Relaxed structures: FeAl3

Films of FeAl3 with (001) faces were cut to different thicknesses. Each has the bulk's composition, and bare surfaces. The in-plane lattice was held at the bulk's, and all atoms relaxed.

FeAl3 (P42/mnm), relaxed in r2SCAN (VASP):
{"group": "P4_2/mnm", "cell": {"a": 6.235, "c": 6.255}, "sites": [["Al", "4c", 0, 0.5, 0], ["Al", "8j", 0.1559, 0.8441, 0.2372], ["Fe", "4f", 0.1546, 0.1546, 0]]}

The (001) surface of FeAl3 (P42/mnm), 6.3 Å film, relaxed in r2SCAN (VASP):
16
Lattice="6.2354 0 0 0 6.2354 0 0 0 19.124" pbc="T T F"
Al 5.304 0.931 6.724
Al 0.931 5.304 6.724
Al 3.118 0 7.987
Fe 0.968 0.968 8.017
Al 0 3.118 7.987
Fe 5.268 5.268 8.017
Al 5.296 0.939 9.554
Al 2.178 2.178 9.57
Al 4.057 4.057 9.57
Al 0.939 5.296 9.554
Al 3.118 0 11.137
Fe 4.085 2.15 11.107
Al 0 3.118 11.137
Fe 2.15 4.085 11.107
Al 2.186 2.186 12.4
Al 4.049 4.049 12.4

The (001) surface of FeAl3 (P42/mnm), 6.3 Å film, relaxed in PBEsol (VASP):
16
Lattice="6.2346 0 0 0 6.2346 0 0 0 19.124" pbc="T T F"
Al 5.29 0.945 6.719
Al 0.945 5.29 6.719
Al 3.117 0 7.976
Fe 0.964 0.964 8.015
Al 0 3.117 7.976
Fe 5.27 5.27 8.015
Al 5.295 0.94 9.561
Al 2.178 2.178 9.563
Al 4.057 4.057 9.563
Al 0.94 5.295 9.561
Al 3.117 0 11.148
Fe 4.082 2.153 11.109
Al 0 3.117 11.148
Fe 2.153 4.082 11.109
Al 2.173 2.173 12.405
Al 4.062 4.062 12.405

The (001) surface of FeAl3 (P42/mnm), 9.4 Å film, relaxed in r2SCAN (VASP):
24
Lattice="6.2354 0 0 0 6.2354 0 0 0 22.2623" pbc="T T F"
Al 5.322 0.913 6.708
Al 0.913 5.322 6.708
Al 3.118 0 7.953
Fe 0.973 0.973 8.021
Al 0 3.118 7.953
Fe 5.262 5.262 8.021
Al 5.272 0.963 9.512
Al 0.963 5.272 9.512
Al 2.16 2.16 9.621
Al 4.076 4.076 9.621
Al 3.118 0 11.131
Fe 4.078 2.157 11.131
Al 0 3.118 11.131
Fe 2.157 4.078 11.131
Al 2.16 2.16 12.642
Al 4.076 4.076 12.642
Al 5.272 0.963 12.75
Al 0.963 5.272 12.75
Fe 0.973 0.973 14.242
Fe 5.262 5.262 14.242
Al 3.118 0 14.309
Al 0 3.118 14.309
Al 5.322 0.913 15.555
Al 0.913 5.322 15.555

The (001) surface of FeAl3 (P42/mnm), 9.4 Å film, relaxed in PBEsol (VASP):
24
Lattice="6.2346 0 0 0 6.2346 0 0 0 22.2623" pbc="T T F"
Al 5.312 0.923 6.694
Al 0.923 5.312 6.694
Al 3.117 0 7.933
Al 0 3.117 7.933
Fe 0.972 0.972 8.014
Fe 5.263 5.263 8.014
Al 5.272 0.963 9.512
Al 0.963 5.272 9.512
Al 2.158 2.158 9.612
Al 4.077 4.077 9.612
Al 3.117 0 11.131
Fe 4.074 2.161 11.131
Al 0 3.117 11.131
Fe 2.161 4.074 11.131
Al 2.158 2.158 12.65
Al 4.077 4.077 12.65
Al 5.272 0.963 12.75
Al 0.963 5.272 12.75
Fe 0.972 0.972 14.248
Fe 5.263 5.263 14.248
Al 3.117 0 14.329
Al 0 3.117 14.329
Al 5.312 0.923 15.568
Al 0.923 5.312 15.568

The (001) surface of FeAl3 (P42/mnm), 12.6 Å film, relaxed in r2SCAN (VASP):
32
Lattice="6.2354 0 0 0 6.2354 0 0 0 25.4007" pbc="T T F"
Al 5.321 0.915 6.72
Al 0.915 5.321 6.72
Al 3.118 0 7.966
Fe 0.97 0.97 8.032
Al 0 3.118 7.966
Fe 5.265 5.265 8.032
Al 5.273 0.963 9.528
Al 0.963 5.273 9.528
Al 2.166 2.166 9.619
Al 4.07 4.07 9.619
Al 3.118 0 11.113
Fe 4.08 2.156 11.143
Al 0 3.118 11.113
Fe 2.156 4.08 11.143
Al 2.139 2.139 12.608
Al 4.096 4.096 12.608
Al 5.257 0.978 12.793
Al 0.978 5.257 12.793
Al 3.118 0 14.288
Fe 0.962 0.962 14.257
Al 0 3.118 14.288
Fe 5.273 5.273 14.257
Al 5.283 0.952 15.782
Al 0.952 5.283 15.782
Al 2.155 2.155 15.873
Al 4.08 4.08 15.873
Al 3.118 0 17.434
Fe 4.088 2.147 17.368
Al 0 3.118 17.434
Fe 2.147 4.088 17.368
Al 2.203 2.203 18.681
Al 4.032 4.032 18.681

The (001) surface of FeAl3 (P42/mnm), 12.6 Å film, relaxed in PBEsol (VASP):
32
Lattice="6.2346 0 0 0 6.2346 0 0 0 25.4007" pbc="T T F"
Al 5.31 0.924 6.704
Al 0.924 5.31 6.704
Al 3.117 0 7.942
Al 0 3.117 7.942
Fe 0.969 0.969 8.023
Fe 5.266 5.266 8.023
Al 5.272 0.962 9.525
Al 0.962 5.272 9.525
Al 2.165 2.165 9.605
Al 4.069 4.069 9.605
Al 3.117 0 11.106
Fe 4.075 2.16 11.14
Al 0 3.117 11.106
Fe 2.16 4.075 11.14
Al 2.138 2.138 12.613
Al 4.097 4.097 12.613
Al 5.255 0.979 12.788
Al 0.979 5.255 12.788
Al 3.117 0 14.294
Fe 0.958 0.958 14.261
Al 0 3.117 14.294
Fe 5.277 5.277 14.261
Al 5.282 0.952 15.796
Al 0.952 5.282 15.796
Al 2.155 2.155 15.876
Al 4.08 4.08 15.876
Fe 4.086 2.148 17.377
Fe 2.148 4.086 17.377
Al 3.117 0 17.459
Al 0 3.117 17.459
Al 2.193 2.193 18.697
Al 4.042 4.042 18.697

The (001) surface of FeAl3 (P42/mnm), 15.7 Å film, relaxed in r2SCAN (VASP):
40
Lattice="6.2354 0 0 0 6.2354 0 0 0 28.539" pbc="T T F"
Al 5.321 0.914 6.721
Al 0.914 5.321 6.721
Al 3.118 0 7.966
Fe 0.971 0.971 8.034
Al 0 3.118 7.966
Fe 5.264 5.264 8.034
Al 5.273 0.963 9.529
Al 0.963 5.273 9.529
Al 2.165 2.165 9.623
Al 4.07 4.07 9.623
Al 3.118 0 11.116
Fe 4.079 2.156 11.147
Al 0 3.118 11.116
Fe 2.156 4.079 11.147
Al 2.139 2.139 12.618
Al 4.096 4.096 12.618
Al 5.264 0.971 12.789
Al 0.971 5.264 12.789
Al 3.118 0 14.269
Fe 0.965 0.965 14.269
Al 0 3.118 14.269
Fe 5.271 5.271 14.269
Al 5.264 0.971 15.75
Al 0.971 5.264 15.75
Al 2.139 2.139 15.921
Al 4.096 4.096 15.921
Al 3.118 0 17.423
Fe 4.079 2.156 17.392
Al 0 3.118 17.423
Fe 2.156 4.079 17.392
Al 2.165 2.165 18.916
Al 4.07 4.07 18.916
Al 5.273 0.963 19.01
Al 0.963 5.273 19.01
Fe 0.971 0.971 20.505
Fe 5.264 5.264 20.505
Al 3.118 0 20.573
Al 0 3.118 20.573
Al 5.321 0.914 21.817
Al 0.914 5.321 21.817

The (001) surface of FeAl3 (P42/mnm), 15.7 Å film, relaxed in PBEsol (VASP):
40
Lattice="6.2346 0 0 0 6.2346 0 0 0 28.539" pbc="T T F"
Al 5.31 0.924 6.704
Al 0.924 5.31 6.704
Al 3.117 0 7.941
Al 0 3.117 7.941
Fe 0.969 0.969 8.023
Fe 5.265 5.265 8.023
Al 5.272 0.962 9.524
Al 0.962 5.272 9.524
Al 2.165 2.165 9.607
Al 4.07 4.07 9.607
Al 3.117 0 11.106
Fe 4.075 2.16 11.14
Al 0 3.117 11.106
Fe 2.16 4.075 11.14
Al 2.138 2.138 12.619
Al 4.097 4.097 12.619
Al 5.264 0.971 12.78
Al 0.971 5.264 12.78
Al 3.117 0 14.269
Fe 0.962 0.962 14.269
Al 0 3.117 14.269
Fe 5.273 5.273 14.269
Al 5.264 0.971 15.759
Al 0.971 5.264 15.759
Al 2.138 2.138 15.92
Al 4.097 4.097 15.92
Al 3.117 0 17.433
Fe 4.075 2.16 17.399
Al 0 3.117 17.433
Fe 2.16 4.075 17.399
Al 2.165 2.165 18.932
Al 4.07 4.07 18.932
Al 5.272 0.962 19.015
Al 0.962 5.272 19.015
Fe 0.969 0.969 20.516
Fe 5.265 5.265 20.516
Al 3.117 0 20.598
Al 0 3.117 20.598
Al 5.31 0.924 21.835
Al 0.924 5.31 21.835
